Relaxed structures: Y2AgSn

In Y2AgSn, every Y atom was replaced by Sc, La or Lu. Each began in the structure of Y2AgSn, and the atoms and the lattice relaxed within its symmetry.

Y2AgSn (Fm-3m), relaxed in AM05 (VASP):
{"group": "Fm-3m", "cell": {"a": 7.301}, "sites": [["Ag", "4a", 0, 0, 0], ["Sn", "4b", 0, 0, 0.5], ["Y", "8c", 0.25, 0.25, 0.25]]}

Y2AgSn (Fm-3m), relaxed in rev-vdW-DF2 (CP2K):
{"group": "Fm-3m", "cell": {"a": 7.384}, "sites": [["Ag", "4a", 0, 0, 0], ["Sn", "4b", 0, 0, 0.5], ["Y", "8c", 0.25, 0.25, 0.25]]}

Sc2AgSn (Fm-3m), relaxed in AM05 (VASP):
{"group": "Fm-3m", "cell": {"a": 6.902}, "sites": [["Ag", "4a", 0, 0, 0], ["Sc", "8c", 0.25, 0.25, 0.25], ["Sn", "4b", 0, 0, 0.5]]}

Sc2AgSn (Fm-3m), relaxed in rev-vdW-DF2 (CP2K):
{"group": "Fm-3m", "cell": {"a": 6.983}, "sites": [["Ag", "4a", 0, 0, 0], ["Sc", "8c", 0.25, 0.25, 0.25], ["Sn", "4b", 0, 0, 0.5]]}

La2AgSn (Fm-3m), relaxed in r2SCAN (our DFT code):
{"group": "Fm-3m", "cell": {"a": 7.789}, "sites": [["Ag", "4a", 0, 0, 0], ["La", "8c", 0.25, 0.25, 0.25], ["Sn", "4b", 0, 0, 0.5]]}

La2AgSn (Fm-3m), relaxed in PBEsol (our DFT code):
{"group": "Fm-3m", "cell": {"a": 7.663}, "sites": [["Ag", "4a", 0, 0, 0], ["La", "8c", 0.25, 0.25, 0.25], ["Sn", "4b", 0, 0, 0.5]]}

La2AgSn (Fm-3m), relaxed in AM05 (VASP):
{"group": "Fm-3m", "cell": {"a": 7.675}, "sites": [["Ag", "4a", 0, 0, 0], ["La", "8c", 0.25, 0.25, 0.25], ["Sn", "4b", 0, 0, 0.5]]}

La2AgSn (Fm-3m), relaxed in r2SCAN-L (VASP):
{"group": "Fm-3m", "cell": {"a": 7.794}, "sites": [["Ag", "4a", 0, 0, 0], ["La", "8c", 0.25, 0.25, 0.25], ["Sn", "4b", 0, 0, 0.5]]}

La2AgSn (Fm-3m), relaxed in rev-vdW-DF2 (CP2K):
{"group": "Fm-3m", "cell": {"a": 7.807}, "sites": [["Ag", "4a", 0, 0, 0], ["La", "8c", 0.25, 0.25, 0.25], ["Sn", "4b", 0, 0, 0.5]]}

Lu2AgSn (Fm-3m), relaxed in PBEsol (our DFT code):
{"group": "Fm-3m", "cell": {"a": 7.136}, "sites": [["Ag", "4a", 0, 0, 0], ["Lu", "8c", 0.25, 0.25, 0.25], ["Sn", "4b", 0, 0, 0.5]]}

Lu2AgSn (Fm-3m), relaxed in AM05 (VASP):
{"group": "Fm-3m", "cell": {"a": 7.146}, "sites": [["Ag", "4a", 0, 0, 0], ["Lu", "8c", 0.25, 0.25, 0.25], ["Sn", "4b", 0, 0, 0.5]]}

Lu2AgSn (Fm-3m), relaxed in r2SCAN-L (VASP):
{"group": "Fm-3m", "cell": {"a": 7.242}, "sites": [["Ag", "4a", 0, 0, 0], ["Lu", "8c", 0.25, 0.25, 0.25], ["Sn", "4b", 0, 0, 0.5]]}

Lu2AgSn (Fm-3m), relaxed in rev-vdW-DF2 (CP2K):
{"group": "Fm-3m", "cell": {"a": 7.231}, "sites": [["Ag", "4a", 0, 0, 0], ["Lu", "8c", 0.25, 0.25, 0.25], ["Sn", "4b", 0, 0, 0.5]]}

Lu2AgSn (Fm-3m), held on the lattice of Y2AgSn, relaxed in r2SCAN (our DFT code):
{"group": "Fm-3m", "cell": {"a": 7.382}, "sites": [["Ag", "4a", 0, 0, 0], ["Lu", "8c", 0.25, 0.25, 0.25], ["Sn", "4b", 0, 0, 0.5]]}

Lu2AgSn (Fm-3m), held on the lattice of Y2AgSn, relaxed in PBEsol (our DFT code):
{"group": "Fm-3m", "cell": {"a": 7.293}, "sites": [["Ag", "4a", 0, 0, 0], ["Lu", "8c", 0.25, 0.25, 0.25], ["Sn", "4b", 0, 0, 0.5]]}

Lu2AgSn (Fm-3m), held on the lattice of Y2AgSn, relaxed in AM05 (VASP):
{"group": "Fm-3m", "cell": {"a": 7.301}, "sites": [["Ag", "4a", 0, 0, 0], ["Lu", "8c", 0.25, 0.25, 0.25], ["Sn", "4b", 0, 0, 0.5]]}

Lu2AgSn (Fm-3m), held on the lattice of Y2AgSn, relaxed in r2SCAN-L (VASP):
{"group": "Fm-3m", "cell": {"a": 7.383}, "sites": [["Ag", "4a", 0, 0, 0], ["Lu", "8c", 0.25, 0.25, 0.25], ["Sn", "4b", 0, 0, 0.5]]}

Lu2AgSn (Fm-3m), held on the lattice of Y2AgSn, relaxed in rev-vdW-DF2 (CP2K):
{"group": "Fm-3m", "cell": {"a": 7.384}, "sites": [["Ag", "4a", 0, 0, 0], ["Lu", "8c", 0.25, 0.25, 0.25], ["Sn", "4b", 0, 0, 0.5]]}
